Crystal record: NaLiFe2F7 (Imma)

The starting structure is that of Na2ZnAlF7 (Imma), with Al replaced by Fe, Zn replaced by Fe, and the Na on one of its sites replaced by Li.

VASP relaxed the atoms and the lattice in PBE+U, with PBE PAW potentials (Li_sv, F, Na_pv, Fe_pv), a 520 eV cutoff, Gaussian smearing of 0.05 eV, U = 5.3 eV on Fe d and 4×4×4 k-points along the computed cell's own vectors. r2SCAN was run once at that geometry, with no U, from the same starting spins. The spins are collinear and spin–orbit coupling is left out, so no moment has an orbital part. An atom's moment is the part within a sphere round it, so the atoms' moments needn't add up to the cell's. In a test, such moments on V to Ni lay typically 0.2 to 0.4 μB from measured ordered moments. In a test, a search of spin orders like the one below ended with antiparallel spins for three in four known antiferromagnets, and with parallel ones for seven in eight ferromagnets.

Computing times, on virtual CPUs of a shared Intel Xeon server
Method | k-points | Work | Runs | Total CPU time
PBE+U (VASP) | 4×4×4 | 1 cell of 22 atoms, relaxed | 6 | 20 h
r2SCAN (VASP) | 4×4×4 | 1 cell of 22 atoms, fixed geometry | 1 | 4.7 h
A total includes any relaxation, mostly from another method's geometry, and further runs for band edges, spin states, other properties or references, whose cells and meshes can differ.

A machine-learned potential finds that the relaxed structure, once disturbed, distorts and gains about 13 meV per atom or more. The PBE+U formation energy is against the pure elements, each relaxed by the same method but with no U on Fe. It includes the fitted corrections of Wang et al. (2021) that the Materials Project uses: −0.462 eV for each F and −2.256 eV for each Fe. In a test on known compounds, such values lay typically 0.05 eV per atom from measured enthalpies, and over 0.18 in one case of ten. It doesn't show whether the crystal is stable against other compounds.

Property | Method and value
Net spin moment of the 22-atom cell | PBE+U gives 2.00 μB, r2SCAN gives 1.03 μB
Formation energy | PBE+U gives −2.802 eV/atom
Volume | PBE+U gives 12.96 Å³ per atom

In PBE+U the state given has antiparallel spins that don't cancel, and a gap at the computed k-points. Its spins started with sizes of 5 μB on Fe. The crystal was first relaxed from a start with parallel spins, and two other patterns of signs were then tried at that geometry. The lower lay 31 meV per atom of Fe below the first state, so it was relaxed in its turn and is the one given. The first had parallel spins, with a net moment of 18.00 μB for this cell. An order that wasn't tried may lie lower. The relaxation kept the symmetry of the atoms and their starting spins. Any distortions of under 0.02 Å were then averaged out. r2SCAN reached another spin state than PBE+U did.

The crystal is orthorhombic (Imma). Its 22-atom cell in JSON:
{"lattice_angstrom": [[-3.7158, 5.3719, 3.5702], [3.7158, -5.3719, 3.5702], [3.7158, 5.3719, -3.5702]], "species": ["Li", "Li", "F", "F", "F", "F", "F", "F", "F", "F", "F", "F", "F", "F", "F", "F", "Na", "Na", "Fe", "Fe", "Fe", "Fe"], "fractional": [[0.0, 0.0, 0.0], [0.5, 0.0, 0.5], [0.9183, 0.3462, 0.1867], [0.699, 0.7608, 0.9381], [0.3404, 0.2684, 0.6867], [0.6773, 0.2392, 0.4381], [0.6596, 0.7316, 0.3133], [0.3227, 0.7608, 0.5619], [0.9183, 0.7316, 0.572], [0.1112, 0.8612, 0.25], [0.8888, 0.1388, 0.75], [0.0817, 0.6538, 0.8133], [0.6596, 0.3462, 0.928], [0.0817, 0.2684, 0.428], [0.3404, 0.6538, 0.072], [0.301, 0.2392, 0.0619], [0.5, 0.5, 0.5], [0.5, 0.0, 0.0], [0.5, 0.5, 0.0], [0.0, 0.5, 0.5], [0.0, 0.0, 0.5], [0.0, 0.5, 0.0]]}

Spin moments in μB, in the same order of atoms:
PBE+U: 0.00 0.00 0.06 0.08 0.06 0.08 0.06 0.08 0.06 −0.05 −0.05 0.06 0.06 0.06 0.06 0.08 0.00 0.00 4.42 4.42 −3.77 −3.77
r2SCAN: 0.00 0.00 0.04 0.08 0.04 0.08 0.04 0.08 0.04 −0.10 −0.10 0.04 0.04 0.04 0.04 0.08 0.00 0.00 4.16 4.16 −3.87 −3.87